Ti2V2Au (I4/mmm)

This crystal was built from Ti2V2Ir (I4/mmm) by replacing Ir by Au.

How was it computed?
r2SCAN: meta-GGA DFT (our DFT code), gave the structure
HSE06: hybrid DFT (our DFT code), relaxed for itself

Computing times, on virtual CPUs of a shared AMD EPYC server
Method | k-points | One run
r2SCAN (our DFT code) | 13×13×13 | 78 s on 1 CPU
LAK (VASP) | 13×13×13 | not given
HSE06 (our DFT code) | 11×11×11 | 53 s on 12 CPUs
One run is the wall time to compute the 5-atom cell from scratch, at fixed geometry with those k-points, plus any analysis of its bands, orbitals and charges, which differs between methods.

The plasma energy is the unscreened one, from the bands' slopes on the Fermi surface, which was sampled on a fine grid of its own, and not on the k-mesh. It is not the plasmon's energy, which is shifted by transitions between bands. Among metals that have been measured, Drude fits to optical data mostly come within 10% of such values for simple and noble metals. They are up to about 40% lower for transition metals and their compounds, and lower still for strongly correlated ones. The mean over directions is a root mean square. Spin-orbit coupling can matter with Au: in tests on metals with 5d elements, it lowered the plasma energy by 5% typically and 17% at most. The resistivity is only the part that phonons cause in a perfect, ordered crystal, by the Boltzmann equation with harmonic phonons and no thermal expansion. In tests, half of 74 compounds measured 1.1 to 2 times r2SCAN's value, or 1.2 to 2.1 times PBEsol's, in part from their defects. A quarter measured more, carbides often several times as much, and a few about a third less than was computed. Spin-orbit coupling is left out, and can matter with Au: in tests with Ta, W, Re, Ir and Pt, leaving it out put the resistivity 4 to 36% low. With a mean free path under about 3 nm a real metal's resistivity begins to saturate. That is left out, and may be why PBEsol puts titanium's and vanadium's about 25% high. Vanadium's is 60% high in r2SCAN, which makes its coupling too strong. The mean over directions is the inverse of the mean conductivity, and is near a polycrystal's value. HSE06 tends to make a metal's bands too wide and its moments too large, so a GGA is often nearer to measurement.

Where are the atoms?
data_Ti2V2Au
_symmetry_space_group_name_H-M 'I4/mmm'
_symmetry_Int_Tables_number 139
_cell_length_a 3.118
_cell_length_b 3.118
_cell_length_c 15.734
_cell_angle_alpha 90
_cell_angle_beta 90
_cell_angle_gamma 90
loop_
_atom_site_label
_atom_site_fract_x
_atom_site_fract_y
_atom_site_fract_z
Ti1 0 0 0.3899
V1 0 0 0.2069
Au1 0 0 0

What does the calculation predict?
Property | Method and value
Formation energy (eV/atom) | r2SCAN gives −0.225, HSE06 gives −0.208
Volume per atom (Å³) | r2SCAN gives 15.30, HSE06 gives 15.20
Resistivity from phonons at 300 K (mean over directions), in μΩ cm | r2SCAN gives 50.8
Drude plasma energy (mean over directions), in eV | r2SCAN gives 3.90

It has no band gap in r2SCAN, and the states at the Fermi level are mainly V d and Ti d. It has none in HSE06 either. GAM in the program VASP disagrees on the formation energy, giving −0.084 eV/atom.

What is known of its stability?
At 0 K, r2SCAN finds no imaginary vibration in a supercell of 320 atoms.